Relaxed structures: Co2PdNiGe4

A uniaxial stress strained Co2PdNiGe4 along [010]. Positive strain is tensile. Indices refer to the conventional cell of the ordered crystal (Pm). The atoms and the rest of the lattice relaxed, so that the only stress is the imposed one.

Co2PdNiGe4 (Pm), -1% uniaxial strain along [010], relaxed in PBEsol (VASP):
{"group": "Pm", "cell": {"a": 5.357, "b": 3.369, "c": 6.014, "beta": 90.52}, "sites": [["Co", "1a", 0.0098, 0, 0.8018], ["Co", "1a", 0.5033, 0, 0.6994], ["Ge", "1a", 0.1743, 0, 0.4322], ["Ge", "1a", 0.7016, 0, 0.0623], ["Ge", "1b", 0.3056, 0.5, 0.9063], ["Ge", "1b", 0.8074, 0.5, 0.6028], ["Ni", "1b", 0.9997, 0.5, 0.1867], ["Pd", "1b", 0.4981, 0.5, 0.3085]]}

Co2PdNiGe4 (Pm), +1% uniaxial strain along [010], relaxed in PBEsol (VASP):
{"group": "Pm", "cell": {"a": 5.3, "b": 3.437, "c": 5.982, "beta": 90.46}, "sites": [["Co", "1a", 0.0104, 0, 0.7999], ["Co", "1a", 0.5043, 0, 0.7008], ["Ge", "1a", 0.1744, 0, 0.429], ["Ge", "1a", 0.7017, 0, 0.0654], ["Ge", "1b", 0.3053, 0.5, 0.9032], ["Ge", "1b", 0.8078, 0.5, 0.606], ["Ni", "1b", 0.9986, 0.5, 0.1872], ["Pd", "1b", 0.4975, 0.5, 0.3085]]}

Co2PdNiGe4 (Pm), +2% uniaxial strain along [010], relaxed in PBEsol (VASP):
{"group": "Pm", "cell": {"a": 5.276, "b": 3.471, "c": 5.964, "beta": 90.44}, "sites": [["Co", "1a", 0.0107, 0, 0.7991], ["Co", "1a", 0.5048, 0, 0.7013], ["Ge", "1a", 0.1743, 0, 0.4275], ["Ge", "1a", 0.7017, 0, 0.067], ["Ge", "1b", 0.3052, 0.5, 0.9016], ["Ge", "1b", 0.808, 0.5, 0.6076], ["Ni", "1b", 0.9981, 0.5, 0.1873], ["Pd", "1b", 0.4972, 0.5, 0.3085]]}

Co2PdNiGe4 (Pm), +2% uniaxial strain along [010], other dimensions held, relaxed in PBEsol (VASP):
{"group": "Pm", "cell": {"a": 5.327, "b": 3.471, "c": 5.998, "beta": 90.49}, "sites": [["Co", "1a", 0.0098, 0, 0.7987], ["Co", "1a", 0.5039, 0, 0.7019], ["Ge", "1a", 0.1754, 0, 0.4283], ["Ge", "1a", 0.7027, 0, 0.0664], ["Ge", "1b", 0.3043, 0.5, 0.9023], ["Ge", "1b", 0.8068, 0.5, 0.607], ["Ni", "1b", 0.9991, 0.5, 0.1872], ["Pd", "1b", 0.498, 0.5, 0.3082]]}
